Relaxed structures from a DFT study of interstitial Cu in Al2O3 (R-3c)

They can include metastable forms and reference structures, such as a clean host or a free molecule. Learned potentials proposed many of the starting structures, and made any amorphous part.

A periodic cell (Al76CuO114, charge +1), relaxed in r2SCAN:
191
Lattice="7.1392 9.6176 4.3319 11.8987 -1.3739 -4.3319 -4.7595 10.9915 -4.3319" pbc="T T T"
O 7.869 8.131 -7.58
O 5.488 9.716 -7.58
O 8.075 10.977 -7.578
Al 7.143 9.61 -6.734
Al 7.135 6.875 -6.262
Al 9.523 10.993 -6.256
Al 4.764 10.967 -6.242
O 8.727 4.261 -5.488
O 6.203 5.509 -5.418
O 10.964 5.488 -5.409
O 4.028 6.759 -5.414
O 8.79 6.769 -5.414
O 1.651 8.356 -5.415
O 6.408 8.355 -5.415
O 11.168 8.354 -5.415
O 3.835 9.612 -5.414
O 8.596 9.623 -5.415
O 1.653 10.88 -5.42
O 6.413 10.876 -5.402
O 11.169 10.879 -5.416
O 4.04 12.456 -5.36
O 8.785 12.479 -5.421
O 10.973 13.739 -5.416
O 6.222 13.757 -5.362
O 8.791 15.003 -5.414
Al 7.092 4.143 -4.578
Al 11.951 4.155 -4.58
Al 0.002 8.247 -4.574
Al 4.758 8.24 -4.571
Al 9.518 8.262 -4.574
Al 2.366 12.356 -4.556
Al 7.15 12.359 -4.557
Al 11.892 12.366 -4.575
Al 9.52 16.488 -4.572
Cu 9.577 2.775 -4.331
Al 11.949 1.347 -4.088
Al 4.745 5.504 -4.091
Al 9.515 5.554 -4.084
Al -2.38 9.619 -4.093
Al 2.376 9.612 -4.09
Al 7.139 9.613 -4.088
Al 11.895 9.617 -4.094
Al 9.522 13.739 -4.09
Al 11.898 17.844 -4.09
Al 4.758 13.739 -3.977
O 8.072 0.005 -3.253
O 12.613 2.867 -3.255
O 7.866 5.372 -3.254
O 5.487 9.501 -3.251
O 10.247 9.51 -3.25
O -1.649 11.101 -3.25
O 12.621 11.102 -3.251
O -1.655 13.63 -3.251
O 15.002 15.228 -3.263
O 8.065 16.489 -3.25
O 10.303 1.226 -3.181
O 7.818 2.826 -3.186
O 5.673 4.127 -3.249
O 10.437 4.2 -3.168
O 3.105 5.386 -3.25
O 12.639 5.391 -3.249
O 0.725 6.978 -3.243
O 5.488 6.979 -3.25
O 10.254 7.002 -3.246
O -1.458 8.246 -3.249
O 3.302 8.243 -3.249
O 8.061 8.241 -3.25
O 12.82 8.246 -3.249
O 0.727 9.503 -3.248
O 3.101 11.095 -3.246
O 7.871 11.099 -3.249
O 0.915 12.364 -3.249
O 5.686 12.356 -3.228
O 10.441 12.366 -3.249
O 3.096 13.626 -3.227
O 7.875 13.626 -3.247
O 12.628 13.626 -3.245
O 5.493 15.235 -3.228
O 10.246 15.226 -3.25
O 12.82 16.482 -3.249
O 10.248 17.75 -3.249
Al 4.753 2.747 -2.402
Al 14.278 2.749 -2.406
Al -2.387 6.889 -2.422
Al 2.381 6.874 -2.409
Al 7.137 6.871 -2.406
Al 11.903 6.877 -2.401
Al -0.004 10.987 -2.407
Al 4.754 10.975 -2.409
Al 9.523 10.991 -2.407
Al 14.257 10.974 -2.422
Al 2.367 15.125 -2.409
Al 7.154 15.118 -2.408
Al 11.892 15.112 -2.409
Al 9.518 19.233 -2.406
Al 9.507 2.744 -2.152
Al 4.758 -0.006 -1.924
Al 2.389 4.121 -1.932
Al 7.116 4.128 -1.911
Al 11.911 4.138 -1.909
Al -0.001 8.245 -1.927
Al 4.761 8.24 -1.926
Al 9.515 8.248 -1.924
Al 14.276 8.237 -1.93
Al 2.363 12.361 -1.923
Al 7.15 12.354 -1.924
Al 11.896 12.365 -1.927
Al -0.006 16.488 -1.925
Al 4.762 16.503 -1.923
Al 9.521 16.49 -1.926
O -0.661 4.046 -1.162
O 4.036 1.483 -1.083
O 1.47 2.74 -1.084
O 6.213 2.745 -1.071
O 4.033 4.011 -1.084
O 1.673 5.612 -1.087
O 6.407 5.611 -1.082
O 11.171 5.614 -1.068
O 15.929 5.605 -1.082
O 3.84 6.872 -1.082
O 8.596 6.866 -1.088
O 13.357 6.868 -1.084
O 1.648 8.131 -1.082
O 6.411 8.131 -1.084
O 11.166 8.13 -1.083
O 15.924 8.116 -1.086
O 4.028 9.723 -1.084
O 8.79 9.73 -1.083
O 13.541 9.724 -1.084
O 15.737 10.934 -1.147
O 1.452 10.99 -1.082
O 6.22 10.983 -1.086
O 10.978 10.991 -1.083
O 4.025 12.244 -1.105
O 13.558 12.246 -1.08
O 8.793 12.251 -1.082
O 11.171 13.849 -1.083
O 1.64 13.853 -1.087
O 6.42 13.851 -1.105
O 3.829 15.122 -1.105
O 8.601 15.115 -1.084
O 1.646 16.38 -1.084
O 6.415 16.382 -1.085
O 4.03 17.977 -1.081
O 6.215 19.235 -1.083
O 8.764 4.008 -1.027
Al 4.758 13.739 -0.354
Al 2.396 1.364 -0.243
Al 4.757 5.498 -0.24
Al 9.516 5.51 -0.225
Al 2.375 9.615 -0.244
Al 7.141 9.614 -0.242
Al 11.885 9.61 -0.242
Al 16.661 9.567 -0.245
Al 9.523 13.737 -0.245
Al 2.378 17.866 -0.244
Al 4.754 2.75 0.244
Al 2.397 6.88 0.242
Al 7.136 6.874 0.242
Al 11.902 6.873 0.245
Al 4.76 10.976 0.224
Al 9.521 10.99 0.238
Al 14.238 10.964 0.244
Al 2.364 15.12 0.224
Al 7.149 15.12 0.225
O 5.507 12.477 1.029
O 3.287 13.718 1.025
O 5.472 15.017 1.029
O 5.484 4.236 1.081
O 3.3 5.496 1.083
O 8.057 5.505 1.086
O 5.487 6.758 1.083
O 10.248 6.764 1.084
O 3.113 8.359 1.083
O 7.867 8.357 1.083
O 12.63 8.356 1.082
O 5.681 9.622 1.088
O 10.439 9.617 1.082
O 3.107 10.875 1.07
O 7.87 10.878 1.081
O 12.611 10.875 1.086
O 10.247 12.475 1.083
O 8.067 13.741 1.068
Al 4.764 8.24 1.924
Al 9.517 8.248 1.925
Al 7.161 12.361 1.907
Al 4.746 13.734 2.153
Al 7.14 9.617 2.405
O 6.217 8.247 3.249
O 8.789 9.507 3.249
O 6.411 11.118 3.253

A periodic cell (Al76CuO114, charge +3, atomic moments summing to 1.9 μB), relaxed in r2SCAN:
191
Lattice="7.1392 9.6176 4.3319 11.8987 -1.3739 -4.3319 -4.7595 10.9915 -4.3319" pbc="T T T"
O 7.873 8.125 -7.577
O 5.494 9.752 -7.58
O 8.069 10.98 -7.576
Al 7.151 9.609 -6.729
Al 7.128 6.878 -6.267
Al 9.525 10.993 -6.254
Al 4.736 10.94 -6.21
O 8.755 4.14 -5.424
O 6.21 5.508 -5.419
O 10.945 5.485 -5.408
O 8.784 6.735 -5.416
O 4.031 6.754 -5.411
O 1.651 8.353 -5.415
O 6.406 8.362 -5.419
O 11.162 8.351 -5.417
O 3.828 9.598 -5.409
O 8.589 9.622 -5.417
O 1.658 10.88 -5.426
O 6.401 10.903 -5.432
O 11.167 10.878 -5.42
O 4.045 12.444 -5.351
O 8.787 12.483 -5.426
O 10.979 13.74 -5.415
O 6.238 13.768 -5.35
O 8.812 15.004 -5.409
Al 7.044 4.151 -4.58
Al 11.972 4.189 -4.58
Al 4.758 8.232 -4.563
Al 0.004 8.252 -4.58
Al 9.517 8.269 -4.577
Al 2.36 12.351 -4.55
Al 11.889 12.364 -4.58
Al 9.53 16.491 -4.563
Al 7.162 12.356 -4.55
Cu 9.518 2.748 -4.332
Al 11.993 1.345 -4.083
Al 4.736 5.507 -4.087
Al 9.497 5.593 -4.083
Al -2.378 9.629 -4.1
Al 2.376 9.609 -4.084
Al 7.137 9.609 -4.086
Al 11.888 9.613 -4.1
Al 9.529 13.74 -4.083
Al 11.9 17.835 -4.087
Al 4.759 13.74 -3.914
O 8.092 0.011 -3.256
O 12.602 2.881 -3.255
O 7.862 5.352 -3.256
O 8.063 8.231 -3.26
O -1.448 8.263 -3.254
O 5.487 9.5 -3.256
O 10.244 9.503 -3.253
O -1.651 11.107 -3.253
O 7.869 11.095 -3.253
O 12.606 11.101 -3.254
O 0.915 12.368 -3.253
O -1.663 13.633 -3.26
O 8.067 16.489 -3.255
O 10.282 1.355 -3.239
O 7.93 2.783 -3.239
O 5.699 4.106 -3.247
O 10.343 4.105 -3.239
O 3.101 5.38 -3.246
O 12.604 5.377 -3.247
O 0.722 6.981 -3.237
O 5.488 6.973 -3.247
O 10.255 6.993 -3.244
O 3.302 8.24 -3.244
O 12.825 8.251 -3.245
O 0.729 9.508 -3.248
O 3.099 11.096 -3.247
O 5.691 12.353 -3.221
O 10.44 12.365 -3.248
O 3.093 13.626 -3.221
O 7.879 13.623 -3.247
O 12.631 13.621 -3.237
O 5.495 15.239 -3.221
O 10.251 15.227 -3.244
O 15.016 15.201 -3.232
O 12.828 16.483 -3.246
O 10.256 17.753 -3.247
Al -2.357 6.921 -2.454
Al 14.222 10.986 -2.454
Al 4.746 2.742 -2.397
Al 14.293 2.748 -2.4
Al 2.381 6.875 -2.409
Al 7.131 6.882 -2.401
Al 11.9 6.884 -2.397
Al -0.006 10.991 -2.412
Al 4.753 10.967 -2.411
Al 9.522 10.986 -2.412
Al 2.362 15.131 -2.411
Al 7.164 15.12 -2.411
Al 11.893 15.111 -2.409
Al 9.512 19.222 -2.401
Al 9.519 2.748 -2.055
Al 4.758 -0.006 -1.923
Al 2.393 4.128 -1.935
Al 11.955 4.128 -1.878
Al 7.106 4.168 -1.878
Al 4.757 8.239 -1.92
Al 9.514 8.248 -1.923
Al 14.277 8.229 -1.935
Al 0.007 8.257 -1.931
Al 7.157 12.347 -1.921
Al 2.355 12.359 -1.921
Al 11.884 12.365 -1.931
Al -0.003 16.492 -1.92
Al 4.766 16.512 -1.921
Al 9.525 16.487 -1.92
O 4.038 1.49 -1.085
O 6.242 2.744 -1.1
O 1.44 2.765 -1.084
O 4.039 4.011 -1.086
O -0.792 4.086 -1.092
O 1.665 5.608 -1.087
O 6.398 5.625 -1.077
O 11.154 5.588 -1.1
O 15.933 5.609 -1.079
O 3.833 6.872 -1.079
O 8.593 6.863 -1.095
O 13.352 6.862 -1.087
O 1.641 8.124 -1.071
O 6.409 8.134 -1.083
O 11.17 8.123 -1.085
O 15.923 8.12 -1.087
O 4.025 9.725 -1.079
O 8.793 9.727 -1.088
O 13.573 9.736 -1.084
O 1.452 10.989 -1.076
O 6.218 10.98 -1.085
O 10.984 10.986 -1.085
O 15.833 11.008 -1.093
O 4.025 12.239 -1.111
O 8.795 12.25 -1.076
O 13.574 12.232 -1.076
O 11.182 13.846 -1.071
O 1.641 13.855 -1.085
O 6.426 13.853 -1.111
O 3.828 15.126 -1.111
O 8.604 15.111 -1.078
O 1.65 16.383 -1.078
O 6.42 16.382 -1.085
O 4.032 17.979 -1.076
O 6.217 19.239 -1.088
O 8.755 4.014 -1.018
Al 4.76 13.739 -0.418
Al 2.403 1.363 -0.245
Al 4.75 5.503 -0.231
Al 9.516 5.52 -0.218
Al 16.68 9.521 -0.249
Al 2.371 9.615 -0.246
Al 7.145 9.61 -0.248
Al 11.877 9.603 -0.245
Al 9.525 13.733 -0.246
Al 2.382 17.87 -0.246
Al 4.753 2.754 0.247
Al 2.401 6.884 0.246
Al 7.134 6.877 0.248
Al 11.907 6.872 0.246
Al 14.205 10.924 0.248
Al 4.763 10.967 0.218
Al 9.528 10.985 0.232
Al 2.357 15.123 0.218
Al 7.159 15.128 0.218
O 5.524 12.474 1.019
O 3.281 13.71 1.019
O 5.473 15.035 1.019
O 5.484 4.237 1.077
O 3.295 5.501 1.085
O 8.06 5.507 1.085
O 5.485 6.76 1.088
O 10.253 6.763 1.079
O 3.109 8.364 1.086
O 7.869 8.354 1.084
O 12.638 8.363 1.071
O 5.685 9.624 1.095
O 10.445 9.616 1.079
O 3.125 10.899 1.1
O 7.881 10.862 1.078
O 12.613 10.88 1.088
O 10.239 12.477 1.087
O 8.037 13.744 1.1
Al 4.764 8.24 1.923
Al 9.521 8.249 1.92
Al 7.172 12.32 1.878
Al 4.759 13.74 2.055
Al 7.147 9.605 2.401
O 8.791 9.515 3.247
O 6.216 8.257 3.26
O 6.416 11.136 3.256

A periodic cell (Al76CuO114, charge -1), relaxed in r2SCAN:
191
Lattice="7.1392 9.6176 4.3319 11.8987 -1.3739 -4.3319 -4.7595 10.9915 -4.3319" pbc="T T T"
O 7.861 8.14 -7.584
O 5.49 9.727 -7.581
O 8.069 10.978 -7.583
Al 7.138 9.621 -6.739
Al 9.566 13.692 -6.518
Al 7.14 6.878 -6.254
Al 4.763 11.001 -6.258
Al 9.518 10.974 -6.248
O 10.942 5.594 -5.453
O 1.661 8.41 -5.471
O 8.803 4.24 -5.423
O 6.227 5.496 -5.416
O 4.042 6.764 -5.42
O 8.771 6.77 -5.412
O 6.405 8.362 -5.417
O 11.169 8.383 -5.426
O 3.848 9.633 -5.417
O 8.597 9.607 -5.417
O 1.661 10.907 -5.431
O 6.421 10.888 -5.424
O 11.183 10.89 -5.413
O 4.038 12.482 -5.42
O 6.209 13.751 -5.39
O 8.805 14.989 -5.355
O 8.85 12.426 -5.305
O 11.02 13.737 -5.341
Al -0.027 8.285 -4.681
Al 7.158 4.124 -4.574
Al 9.522 8.238 -4.577
Al 4.754 8.252 -4.573
Al 2.397 12.375 -4.577
Al 7.144 12.373 -4.565
Al 11.929 12.356 -4.551
Al 9.524 16.49 -4.553
Al 11.883 1.376 -4.067
Al 4.772 5.494 -4.104
Al 9.542 5.491 -4.09
Al -2.393 9.64 -4.101
Al 2.366 9.634 -4.101
Al 7.136 9.615 -4.093
Al 11.908 9.611 -4.099
Al 4.779 13.744 -4.096
Al 11.905 17.86 -4.088
Al 9.526 13.734 -3.992
O 0.738 7.265 -3.445
O 8.064 -0.001 -3.259
O 10.235 1.251 -3.251
O 7.884 2.862 -3.258
O 5.698 4.123 -3.262
O 10.473 4.111 -3.285
O 3.125 5.372 -3.317
O 7.88 5.386 -3.254
O 5.489 6.978 -3.254
O 8.057 8.243 -3.251
O -1.492 8.294 -3.271
O 3.296 8.251 -3.262
O 5.486 9.502 -3.253
O 10.254 9.501 -3.262
O 0.721 9.625 -3.271
O -1.652 11.124 -3.253
O 3.116 11.11 -3.255
O 7.862 11.085 -3.253
O 12.648 11.095 -3.251
O 5.686 12.352 -3.258
O 15.017 15.23 -3.25
O 12.616 5.451 -3.152
O 10.241 6.989 -3.246
O 12.824 8.248 -3.247
O 0.94 12.399 -3.246
O 10.476 12.353 -3.225
O -1.631 13.643 -3.218
O 3.132 13.629 -3.249
O 7.871 13.631 -3.214
O 12.661 13.623 -3.241
O 5.485 15.23 -3.249
O 10.262 15.226 -3.216
O 8.07 16.485 -3.227
O 12.832 16.486 -3.245
O 10.262 17.752 -3.247
O 12.623 2.658 -2.975
Al 2.313 6.876 -2.464
Al 4.773 2.756 -2.405
Al 9.541 2.762 -2.415
Al -2.376 6.901 -2.42
Al 7.138 6.868 -2.41
Al 11.884 6.892 -2.376
Al 0.005 11.046 -2.411
Al 4.764 10.988 -2.413
Al 9.524 10.969 -2.428
Al 14.298 10.986 -2.41
Al 2.401 15.106 -2.407
Al 11.921 15.11 -2.406
Al 9.526 19.245 -2.417
Al 7.115 15.121 -2.333
Al 2.299 4.119 -2.18
O 1.007 5.575 -2.123
Al 11.913 4.123 -1.975
Al -0.003 8.326 -2.018
Al 4.77 0.023 -1.939
Al 7.151 4.124 -1.93
Al 4.742 8.228 -1.931
Al 9.515 8.232 -1.931
Al 14.283 8.243 -1.923
Al 11.922 12.345 -1.924
Al 2.4 12.368 -1.926
Al 7.135 12.361 -1.927
Al 16.659 12.36 -1.93
Al 0.045 16.491 -1.885
Al 4.76 16.493 -1.932
Al 9.522 16.504 -1.917
O 8.829 12.196 -1.166
O 4.038 1.489 -1.078
O 1.456 2.696 -1.123
O 6.245 2.745 -1.092
O -0.748 3.96 -1.084
O 4.086 3.994 -1.094
O 8.796 4.018 -1.094
O 6.414 5.608 -1.086
O 11.17 5.607 -1.065
O 3.817 6.862 -1.09
O 8.597 6.863 -1.087
O 1.623 8.111 -1.103
O 6.405 8.126 -1.092
O 11.169 8.134 -1.087
O 15.936 8.132 -1.086
O 4.024 9.722 -1.088
O 8.793 9.705 -1.091
O 13.558 9.729 -1.086
O 1.47 11 -1.078
O 6.221 10.979 -1.084
O 10.998 10.966 -1.095
O 15.738 10.986 -1.088
O 4.042 12.253 -1.084
O 13.566 12.253 -1.084
O 1.671 13.849 -1.077
O 6.401 13.84 -1.115
O 11.192 13.839 -1.112
O 3.849 15.116 -1.076
O 8.605 15.13 -1.054
O 1.677 16.376 -1.071
O 6.39 16.406 -1.122
O 4.028 17.982 -1.093
O 6.206 19.272 -1.114
O 15.951 5.615 -1.05
O 13.37 6.888 -1.05
Al 0.055 5.579 -0.564
Al 9.524 13.69 -0.365
Al 2.386 1.368 -0.242
Al 4.758 5.507 -0.237
Al 9.531 5.491 -0.24
Al 2.372 9.604 -0.249
Al 7.139 9.599 -0.247
Al 11.91 9.611 -0.244
Al 16.66 9.612 -0.244
Al 4.808 13.751 -0.25
Al 2.394 17.864 -0.235
Cu 2.04 4.63 -0.073
Al 4.782 2.764 0.236
Al 7.146 6.859 0.234
Al 4.754 10.984 0.23
Al 9.523 10.971 0.216
Al 14.288 10.995 0.238
Al 2.406 15.11 0.242
Al 2.347 6.879 0.316
Al 11.905 6.857 0.25
Al 7.284 15.14 0.479
O 8.06 13.436 0.828
O 10.292 12.452 1.034
O 5.519 4.233 1.091
O 8.067 5.493 1.082
O 5.512 6.768 1.086
O 10.246 6.773 1.072
O 7.869 8.335 1.077
O 3.112 8.361 1.09
O 12.627 8.365 1.075
O 5.677 9.607 1.077
O 10.445 9.622 1.072
O 7.873 10.818 1.071
O 3.112 10.875 1.08
O 12.638 10.887 1.078
O 5.476 12.46 1.078
O 3.323 13.743 1.085
O 5.526 15.012 1.097
O 3.398 5.521 1.25
Al 4.765 8.239 1.929
Al 9.52 8.249 1.91
Al 7.119 12.294 1.898
Al 7.141 9.593 2.4
O 8.789 9.502 3.246
O 6.408 11.074 3.244
O 6.224 8.237 3.252

A periodic cell (Al76CuO114, charge -2, atomic moments summing to 0.6 μB), relaxed in r2SCAN:
191
Lattice="7.1392 9.6176 4.3319 11.8987 -1.3739 -4.3319 -4.7595 10.9915 -4.3319" pbc="T T T"
O 7.856 8.137 -7.584
O 5.489 9.722 -7.578
O 8.069 10.967 -7.578
Al 7.138 9.621 -6.74
Al 9.569 13.675 -6.554
Al 7.141 6.879 -6.254
Al 4.774 11.001 -6.264
Al 9.52 10.971 -6.255
O 10.933 5.608 -5.468
O 1.663 8.416 -5.484
O 8.808 4.241 -5.428
O 6.231 5.498 -5.422
O 4.045 6.762 -5.421
O 8.77 6.775 -5.412
O 6.407 8.361 -5.417
O 11.168 8.389 -5.424
O 3.853 9.632 -5.421
O 8.599 9.604 -5.415
O 1.671 10.903 -5.433
O 6.424 10.883 -5.421
O 11.185 10.888 -5.406
O 4.061 12.475 -5.416
O 6.218 13.757 -5.386
O 8.855 12.417 -5.304
O 11.02 13.734 -5.348
O 8.815 14.978 -5.341
Al -0.027 8.292 -4.69
Al 7.169 4.13 -4.572
Al 4.754 8.249 -4.575
Al 9.524 8.238 -4.575
Al 2.419 12.363 -4.576
Al 7.151 12.374 -4.571
Al 11.928 12.36 -4.553
Al 9.519 16.494 -4.557
Al 11.91 1.379 -4.09
Al 4.774 5.484 -4.099
Al 9.563 5.49 -4.082
Al -2.398 9.637 -4.101
Al 2.364 9.63 -4.103
Al 7.138 9.616 -4.095
Al 11.903 9.618 -4.099
Al 4.787 13.748 -4.096
Al 11.903 17.858 -4.093
Al 9.529 13.74 -4.01
O 0.748 7.302 -3.459
O 8.067 0.002 -3.26
O 10.248 1.249 -3.258
O 7.903 2.861 -3.264
O 5.726 4.117 -3.279
O 10.473 4.13 -3.259
O 3.131 5.354 -3.323
O 7.891 5.39 -3.253
O 5.492 6.976 -3.261
O -1.495 8.297 -3.277
O 3.299 8.25 -3.271
O 5.487 9.503 -3.257
O 10.25 9.508 -3.26
O 0.718 9.649 -3.279
O -1.654 11.111 -3.252
O 3.122 11.107 -3.255
O 7.864 11.084 -3.251
O 5.691 12.351 -3.261
O 15.015 15.229 -3.251
O 10.241 7.002 -3.239
O 8.054 8.246 -3.248
O 12.816 8.277 -3.227
O 12.645 11.102 -3.249
O 0.953 12.402 -3.242
O 10.478 12.356 -3.228
O -1.611 13.607 -3.207
O 3.144 13.627 -3.238
O 7.877 13.625 -3.214
O 12.66 13.626 -3.242
O 5.485 15.23 -3.239
O 10.265 15.226 -3.212
O 8.073 16.481 -3.217
O 12.83 16.485 -3.246
O 10.271 17.751 -3.239
O 12.636 2.651 -2.98
O 12.661 5.54 -2.969
Al 4.795 2.761 -2.404
Al 9.562 2.766 -2.415
Al -2.377 6.904 -2.423
Al 2.319 6.852 -2.449
Al 7.137 6.864 -2.408
Al 4.768 10.989 -2.415
Al 9.526 10.976 -2.426
Al 14.293 10.991 -2.407
Al 0.004 11.058 -2.413
Al 2.404 15.106 -2.405
Al 11.92 15.11 -2.403
Al 9.529 19.247 -2.419
Al 11.865 6.941 -2.325
Al 7.119 15.115 -2.336
O 0.975 5.581 -2.221
Al 2.281 4.076 -2.122
Al 11.928 4.149 -1.993
Al 0.004 8.342 -2.03
Al 4.774 0.026 -1.933
Al 7.159 4.118 -1.923
Al 4.733 8.229 -1.935
Al 9.501 8.238 -1.929
Al 14.278 8.251 -1.91
Al 11.921 12.348 -1.924
Al 2.4 12.372 -1.928
Al 7.14 12.359 -1.926
Al 16.653 12.356 -1.939
Al 0.038 16.483 -1.905
Al 4.761 16.491 -1.926
Al 9.525 16.5 -1.916
O 1.379 2.557 -1.169
O 8.837 12.196 -1.168
O 4.049 1.48 -1.076
O 6.306 2.707 -1.102
O -0.76 3.947 -1.107
O 4.26 3.968 -1.111
O 8.801 4.017 -1.081
O 6.425 5.616 -1.085
O 15.944 5.613 -1.058
O 3.81 6.875 -1.111
O 8.596 6.869 -1.08
O 6.4 8.128 -1.099
O 15.929 8.129 -1.082
O 1.617 8.165 -1.109
O 11.153 8.155 -1.07
O 4.022 9.731 -1.093
O 8.79 9.706 -1.094
O 13.555 9.741 -1.08
O 1.469 11.015 -1.073
O 6.217 10.975 -1.094
O 10.999 10.969 -1.097
O 15.734 10.985 -1.09
O 4.041 12.254 -1.09
O 13.569 12.258 -1.088
O 1.675 13.849 -1.07
O 6.397 13.838 -1.127
O 11.195 13.836 -1.113
O 3.848 15.116 -1.074
O 1.673 16.377 -1.068
O 6.394 16.403 -1.121
O 4.025 17.972 -1.086
O 6.205 19.273 -1.116
O 11.159 5.624 -1.021
O 13.374 6.94 -0.979
O 8.606 15.126 -1.05
Al 0.063 5.566 -0.698
Al 4.725 5.507 -0.258
Al 7.133 9.593 -0.251
Al 4.81 13.748 -0.254
Al 9.531 13.687 -0.33
Al 2.388 1.366 -0.248
Al 9.527 5.495 -0.231
Al 2.372 9.628 -0.245
Al 11.907 9.622 -0.233
Al 16.658 9.612 -0.245
Al 2.388 17.862 -0.236
Cu 2.011 4.761 -0.069
Al 4.799 2.771 0.229
Al 7.134 6.851 0.232
Al 4.751 10.981 0.225
Al 9.518 10.972 0.221
Al 14.294 11.003 0.238
Al 2.405 15.112 0.241
Al 2.232 6.944 0.332
Al 11.903 6.857 0.277
Al 7.287 15.143 0.451
O 8.053 13.401 0.82
O 7.857 10.788 1.047
O 10.302 12.439 1.042
O 5.531 4.231 1.112
O 8.068 5.494 1.086
O 5.502 6.767 1.082
O 10.242 6.777 1.091
O 7.862 8.322 1.078
O 3.1 8.383 1.092
O 12.619 8.377 1.09
O 5.665 9.597 1.066
O 10.439 9.623 1.076
O 3.111 10.885 1.081
O 12.644 10.888 1.075
O 5.466 12.454 1.066
O 3.319 13.744 1.084
O 5.519 15.013 1.084
O 3.389 5.515 1.229
Al 4.751 8.234 1.921
Al 9.512 8.251 1.917
Al 7.112 12.265 1.885
Al 7.134 9.587 2.399
O 6.218 8.229 3.249
O 8.785 9.478 3.248
O 6.364 11.047 3.225
